Crystal record: PbMgSe2 (I4/mcm)

This crystal was built from PbCdTe2 (I4/mcm; itself made from InTe by substitution) by replacing Cd by Zn, then replacing Zn by Mg, then replacing Te by Se.

How was it computed?
VASP relaxed the cell in PBE, with PBE PAW potentials (Mg, Se, Pb_d), a 450 eV cutoff, Gaussian smearing of 0.02 eV. That geometry also served for G0W0@PBE (VASP). A copy was also relaxed with the machine-learned potential PET-OMat-S.

Computing times, on virtual CPUs of a shared Intel Xeon (Granite Rapids) server
Method | k-points | One run
PBE (VASP) | 5×5×5 | not given
r2SCAN (our DFT code) | 5×5×5 | 31 s on 1 CPU
PBEsol0 (our DFT code) | 3×3×3 | 66 s on 2 CPUs
G0W0@PBE (VASP) | 2×2×2 | not given
PET-OMat-S | n/a | 1.3 s on 1 CPU
One run is the wall time to compute the 8-atom cell from scratch, at fixed geometry with those k-points, plus any analysis of its bands, orbitals and charges, which differs between methods.

A machine-learned potential finds that this structure, once disturbed, distorts and gains at least 66 meV per atom. The G0W0@PBE gap is rough, as its k-mesh is coarse. Spin-orbit coupling is left out of the properties listed below, though the crystal holds Pb.

Where are the atoms?
data_PbMgSe2
_symmetry_space_group_name_H-M 'I4/mcm'
_symmetry_Int_Tables_number 140
_cell_length_a 7.583
_cell_length_b 7.583
_cell_length_c 6.972
_cell_angle_alpha 90
_cell_angle_beta 90
_cell_angle_gamma 90
loop_
_atom_site_label
_atom_site_fract_x
_atom_site_fract_y
_atom_site_fract_z
Mg1 0 0.5 0.25
Se1 0.3161 0.1839 0
Pb1 0 0 0.25

What does the calculation predict?
Band gap (eV): PBE gives 0.17, G0W0@PBE gives 0.44
Formation energy (eV/atom): PBE gives −0.770, PET-OMat-S gives −0.767
Volume per atom (Å³): PBE gives 25.06, PET-OMat-S gives 25.07
Highest TO phonon at Γ (cm⁻¹): PBE gives 280, PET-OMat-S gives 277

The PBE gap is so narrow that the bands may be crossed or inverted. The hybrid PBEsol0 in our DFT code disagrees on the band gap, giving 0.78 eV.

What is known of its stability?
At 0 K, PBE finds it unstable, with imaginary vibration at the zone centre (down to 40i cm⁻¹).